In2PAs (F-43m)

In2PAs was modelled from Ga2PAs (P-4m2; itself made from GaAs by substitution) by rearranging the P and As atoms into a pattern of space group F-43m, then replacing Ga by In.

Structure relaxed by PBEsol in the program VASP. Also run on that structure: r2SCAN (GPAW). Relaxed separately: the machine-learned potential MACE-MPA-0.

Computing times, on virtual CPUs of a shared server
Method | k-points | One run
PBEsol (VASP) | 4×4×4 | not given
r2SCAN (GPAW) | 4×4×4 | 3.3 min on 8 CPUs
MACE-MPA-0 | n/a | under 1 s on 1 CPU
One run is the wall time to compute the 16-atom cell from scratch, at fixed geometry with those k-points, plus any analysis of its bands, orbitals and charges, which differs between methods.

The formation energy's elemental references include orthorhombic P.

The crystal is cubic (F-43m). Its primitive cell in POSCAR format:
In2PAs
1.0
4.2314 4.2314 5.984
4.2314 -4.2314 5.984
8.4627 0 0
P As In
4 4 8
Direct
0.9997 0.9997 0.9997
0.9997 0.9997 0.5008
0.5008 0.9997 0.9997
0.9997 0.5008 0.9997
0.5005 0.5005 0.5005
0.5005 0.5005 0.9986
0.9986 0.5005 0.5005
0.5005 0.9986 0.5005
0.3702 0.3702 0.8798
0.8798 0.8798 0.3702
0.375 0.375 0.375
0.875 0.875 0.875
0.3702 0.8798 0.8798
0.8798 0.3702 0.3702
0.3702 0.8798 0.3702
0.8798 0.3702 0.8798

Property | Method and value
Band gap (eV) | PBEsol gives 0.03, r2SCAN gives 0.54
Formation energy (eV/atom) | PBEsol gives −0.192, MACE-MPA-0 gives −0.233
Volume per atom (Å³) | PBEsol gives 26.79, MACE-MPA-0 gives 28.10
Bulk modulus (GPa) | MACE-MPA-0 gives 60

The PBEsol gap is so narrow that the bands may be crossed or inverted. The hybrid PBE0@PBE in the program GPAW has no result, as it needs a gap in the underlying bands, and they have none.

At 0 K, MACE-MPA-0 finds no imaginary vibration at the zone centre.